Relaxed structures: Ce

The crystal structure of Ce was changed from fcc to bcc, C2/m, hcp or Cmcm. The composition was held, and the atoms and the lattice relaxed within each structure's symmetry.

Ce (Fm-3m), started as fcc, relaxed in PBEsol (GPAW):
{"group": "Fm-3m", "cell": {"a": 4.588}, "sites": [["Ce", "4a", 0, 0, 0]]}

Ce (Im-3m), unstable to distortion according to a learned potential, relaxed in PBEsol (GPAW):
{"group": "Im-3m", "cell": {"a": 3.66}, "sites": [["Ce", "2a", 0, 0, 0]]}

Ce (P63/mmc), relaxed in PBEsol (GPAW) (doubtful):
{"group": "P6_3/mmc", "cell": {"a": 3.121, "c": 5.662}, "sites": [["Ce", "2c", "1/3", "2/3", 0.25]]}

Ce (Cmcm), unstable to distortion according to a learned potential, relaxed in PBEsol (GPAW):
{"group": "Cmcm", "cell": {"a": 3.051, "b": 6.092, "c": 5.165}, "sites": [["Ce", "4c", 0, 0.0978, 0.25]]}
